Relaxed structures: V2O5

The amount of H in V2O5 was varied, by putting it in place of one O atom (1-fold site) in cells of 28 and 14 atoms. In each cell the atoms and the lattice relaxed.

V2O5 (Pmmn), relaxed in r2SCAN+D3(BJ)-ATM (our DFT code):
{"group": "Pmmn", "origin": 2, "cell": {"a": 3.536, "b": 11.537, "c": 4.291}, "sites": [["O", "2a", 0.25, 0.25, 0.0054], ["O", "4e", 0.25, 0.1037, 0.4792], ["O", "4e", 0.25, 0.5687, 0.9956], ["V", "4e", 0.25, 0.1018, 0.1124]]}

V2O5 (Pmmn), relaxed in HISS (our DFT code) (doubtful: it relaxed to a cell whose proportions differ from the given one's by over 8%):
{"group": "Pmmn", "origin": 2, "cell": {"a": 3.542, "b": 11.259, "c": 4.675}, "sites": [["O", "2a", 0.25, 0.25, 0.0015], ["O", "4e", 0.25, 0.104, 0.4382], ["O", "4e", 0.25, 0.5682, 0.9892], ["V", "4e", 0.25, 0.1006, 0.1104]]}

H substituting for O (1-fold site) in V2O5 (Pmmn), 5% H, spin-polarized, relaxed in r2SCAN (our DFT code) (doubtful):
28
Lattice="-3.5577 -0.0317 -4.2858 3.5577 -0.0317 -4.2858 0 -11.5479 -0.0798" pbc="T T T"
O 0.029 -3.76 -8.542
O -1.779 -7.484 -6.471
O 0.094 -9.878 -6.405
O 1.779 -4.063 -6.441
O -0.028 -1.744 -6.317
V 0.016 -9.877 -4.83
V 0.01 -1.759 -4.744
O -1.779 -9.511 -4.481
O -0.006 -7.858 -4.36
O 1.779 -9.45 -4.314
V -1.779 -7.466 -4.281
O 1.779 -5.836 -4.303
O -0.029 -3.728 -4.256
O 1.779 -2.14 -4.297
O 0.043 -0.034 -4.304
O 3.515 -0.034 -4.304
O -1.779 -2.072 -4.232
O -1.779 -5.815 -4.103
V 1.779 -7.519 -3.793
V 1.779 -4.111 -3.811
V -1.779 -3.959 -3.727
H -1.779 -7.708 -2.692
O 1.779 -4.183 -2.235
O -0.094 -9.846 -2.119
O 0.028 -1.712 -2.032
V -0.016 -9.845 -0.544
V -0.01 -1.728 -0.458
O 0.006 -7.827 -0.074

H substituting for O (1-fold site) in V2O5 (Pmmn), 5% H, spin-polarized, relaxed in PBEsol (our DFT code):
28
Lattice="-3.5605 -0.0339 -4.2575 3.5605 -0.0339 -4.2575 0 -11.5123 -0.0855" pbc="T T T"
O 0.018 -3.765 -8.48
O 0.085 -9.838 -6.382
O -1.78 -7.46 -6.43
O 1.78 -4.055 -6.378
O -0.019 -1.748 -6.29
V 0.016 -9.842 -4.799
V 0.008 -1.764 -4.71
O -1.78 -9.471 -4.452
O 1.78 -9.417 -4.297
O 0.004 -7.821 -4.32
V -1.78 -7.455 -4.269
O 1.78 -5.825 -4.291
O 1.78 -2.13 -4.256
O 0.037 -0.034 -4.287
O 3.524 -0.034 -4.287
O -0.018 -3.731 -4.222
O -1.78 -2.076 -4.215
O -1.78 -5.801 -4.058
V 1.78 -7.495 -3.785
V 1.78 -4.087 -3.797
V -1.78 -3.956 -3.698
H -1.78 -7.72 -2.671
O 1.78 -4.178 -2.218
O -0.085 -9.804 -2.124
O 0.019 -1.714 -2.033
V -0.016 -9.808 -0.542
V -0.008 -1.73 -0.453
O -0.004 -7.787 -0.062

H substituting for O (1-fold site) in V2O5 (Pmmn), 5% H, spin-polarized, relaxed in r2SCAN+D3(BJ)-ATM (our DFT code):
28
Lattice="-3.5544 -0.0306 -4.2256 3.5544 -0.0306 -4.2256 0 -11.5479 -0.0756" pbc="T T T"
O 0.028 -3.76 -8.424
O -1.777 -7.469 -6.37
O 0.079 -9.876 -6.336
O 1.777 -4.048 -6.332
O -0.021 -1.743 -6.25
V 0.014 -9.876 -4.759
V 0.012 -1.756 -4.676
O -1.777 -9.511 -4.402
O 1.777 -9.445 -4.261
O -0.007 -7.856 -4.299
O 1.777 -5.832 -4.264
V -1.777 -7.467 -4.193
O -0.028 -3.73 -4.199
O -1.777 -2.073 -4.179
O 1.777 -2.139 -4.227
O 0.046 -0.033 -4.245
O 3.509 -0.033 -4.245
O -1.777 -5.817 -4.018
V 1.777 -7.514 -3.75
V 1.777 -4.114 -3.76
V -1.777 -3.961 -3.679
H -1.777 -7.715 -2.602
O 1.777 -4.197 -2.183
O -0.079 -9.845 -2.111
O 0.021 -1.712 -2.025
V -0.014 -9.845 -0.534
V -0.012 -1.726 -0.45
O 0.007 -7.825 -0.073

H substituting for O (1-fold site) in V2O5 (Pmmn), 5% H, spin-polarized, relaxed in HISS (our DFT code):
28
Lattice="-3.5308 -0.0349 -4.4948 3.5308 -0.0349 -4.4948 0 -11.4059 -0.0932" pbc="T T T"
O 0.033 -3.684 -8.924
O -1.765 -7.442 -6.794
O 0.185 -9.771 -6.598
O -0.04 -1.702 -6.495
V 0.027 -9.75 -5.07
V 0.013 -1.722 -4.961
O -1.765 -9.421 -4.796
O -0.022 -7.792 -4.607
V -1.765 -7.355 -4.637
O 1.765 -9.377 -4.466
O 1.765 -5.695 -4.466
O 1.765 -2.119 -4.543
O 0.027 -0.036 -4.488
O 3.504 -0.036 -4.488
O -1.765 -5.733 -4.383
O -0.033 -3.649 -4.43
O -1.765 -2.057 -4.435
V 1.765 -4.093 -3.982
V 1.765 -7.503 -3.893
V -1.765 -3.91 -3.929
H -1.765 -7.641 -3.104
O 1.765 -4.113 -2.437
O -1.765 -3.983 -2.4
O -0.185 -9.736 -2.103
O 0.04 -1.667 -2
V -0.027 -9.715 -0.575
V -0.013 -1.687 -0.466
O 0.022 -7.757 -0.112

H substituting for O (1-fold site) in V2O5 (Pmmn), 5% H, spin-polarized, relaxed in HSE06 (VASP):
28
Lattice="-3.5416 -0.0359 -4.514 3.5416 -0.0359 -4.514 0 -11.4909 -0.0957" pbc="T T T"
O 0.033 -3.716 -8.969
O -1.771 -7.492 -6.823
O 0.175 -9.852 -6.647
O -0.038 -1.708 -6.54
V 0.026 -9.826 -5.09
V 0.013 -1.734 -4.978
O -1.771 -9.487 -4.803
V -1.771 -7.413 -4.651
O -0.02 -7.845 -4.636
O 1.771 -2.131 -4.552
O 1.771 -9.443 -4.492
O 1.771 -5.748 -4.483
O -0.033 -3.68 -4.455
O -1.771 -2.074 -4.451
O 0.025 -0.035 -4.506
O 3.517 -0.035 -4.506
O -1.771 -5.774 -4.4
V 1.771 -4.127 -4.001
V -1.771 -3.949 -3.951
V 1.771 -7.552 -3.92
H -1.771 -7.691 -3.096
O 1.771 -4.15 -2.43
O -1.771 -4.031 -2.392
O -0.175 -9.816 -2.133
O 0.038 -1.672 -2.026
V -0.026 -9.79 -0.576
V -0.013 -1.698 -0.464
O 0.02 -7.809 -0.122

H substituting for O (1-fold site) in V2O5 (Pmmn), 10% H, spin-polarized, relaxed in r2SCAN (our DFT code) (doubtful):
14
Lattice="-3.5998 0 0 0 -0.0335 -4.0674 0 -11.6644 -0.072" pbc="T T T"
O 0 -7.948 -4.07
O -1.8 -5.914 -3.967
O 0 -3.766 -4.037
O -1.8 -2.122 -4.036
V -1.8 -7.579 -3.934
V -1.8 -4.038 -3.593
H -1.8 -7.628 -2.297
O 0 -9.938 -2.061
O -1.8 -4.144 -2.014
O 0 -1.746 -1.986
V 0 -9.966 -0.476
V 0 -1.757 -0.407
O -1.8 -9.538 -0.112
O 0 -0.004 -0.017

H substituting for O (1-fold site) in V2O5 (Pmmn), 10% H, spin-polarized, relaxed in PBEsol (our DFT code):
14
Lattice="-3.6069 0 0 0 -0.0318 -3.9505 0 -11.6741 -0.0648" pbc="T T T"
O 0 -7.926 -3.972
V -1.803 -7.589 -3.859
O 0 -3.774 -3.907
O -1.803 -2.136 -3.914
O -1.803 -5.914 -3.845
V -1.803 -4.051 -3.506
H -1.803 -7.661 -2.187
O 0 -9.922 -2.034
O 0 -1.757 -1.96
O -1.803 -4.156 -1.917
V 0 -9.96 -0.437
V 0 -1.756 -0.37
O 0 -11.672 -0.09
O -1.803 -9.535 -0.092

H substituting for O (1-fold site) in V2O5 (Pmmn), 10% H, spin-polarized, relaxed in r2SCAN+D3(BJ)-ATM (our DFT code):
14
Lattice="-3.5965 0 0 0 -0.0332 -4.0286 0 -11.6577 -0.0704" pbc="T T T"
O 0 -7.939 -4.036
O 0 -3.765 -3.999
O -1.798 -2.12 -3.996
V -1.798 -7.573 -3.904
O -1.798 -5.91 -3.927
V -1.798 -4.037 -3.56
H -1.798 -7.627 -2.263
O 0 -9.932 -2.053
O -1.798 -4.144 -1.981
O 0 -1.745 -1.978
V 0 -9.96 -0.467
V 0 -1.755 -0.399
O -1.798 -9.532 -0.109
O 0 -0.004 -0.014
